Crystal record: K4Cl3Br (R-3m)

The starting structure is that of KCl (Fm-3m), with 1/4 of the Cl replaced by Br in one ordered arrangement.

We optimised the atoms and lattice with plane-wave PBEsol in our DFT code, keeping the symmetry. We then ran the hybrid HSE06 (VASP) on the result. For comparison we relaxed it with the machine-learned potential PET-MAD-S 1.6 and r2SCAN (our DFT code).

Computing times, on virtual CPUs of a shared Intel Xeon (Granite Rapids) server
Method | k-points | One run
PBEsol (our DFT code) | 6×6×6 | 49 s on 1 CPU
r2SCAN (our DFT code) | 6×6×6 | 34 s on 1 CPU
HSE06 (VASP) | 3×3×3 | not given
PET-MAD-S 1.6 | n/a | under 1 s on 1 CPU
One run is the wall time to compute the 8-atom cell from scratch, at fixed geometry with those k-points, plus any analysis of its bands, orbitals and charges, which differs between methods.

The formation energy's elemental references include the Br2 molecule.

The crystal is trigonal, R-3m (No. 166, hexagonal axes), with a = 4.466 Å, c = 43.829 Å. Its sites are Cl 6c (0, 0, 0.2521), 3a (0, 0, 0); K 6c (0, 0, 0.1219), 6c (0, 0, 0.3740); Br 3b (0, 0, 1/2).

Property | Method and value
Band gap (eV) | PBEsol gives 4.55, HSE06 gives 5.91, r2SCAN gives 5.23
Formation energy (eV/atom) | PBEsol gives −1.961, PET-MAD-S 1.6 gives −2.220, r2SCAN gives −2.195
Volume per atom (Å³) | PBEsol gives 31.55, PET-MAD-S 1.6 gives 32.26, r2SCAN gives 32.33
Mean static permittivity | PBEsol gives 5.3, r2SCAN gives 4.8
Bulk modulus (GPa) | PBEsol gives 18, PET-MAD-S 1.6 gives 18, r2SCAN gives 18
Harmonic-mean electron mass (m_e) | PBEsol gives 0.418, r2SCAN gives 0.432
Harmonic-mean hole mass (m_e) | PBEsol gives 2.10, r2SCAN gives 2.29
Mean electronic permittivity | PBEsol gives 2.45, r2SCAN gives 2.30

In PBEsol the gap is direct; the valence edge is mainly Br p.

A sample of this composition has been made, with a cell that fits Fm-3m (Cordero-Borboa et al., 2005).

At 0 K, PBEsol finds no imaginary vibration at the zone centre.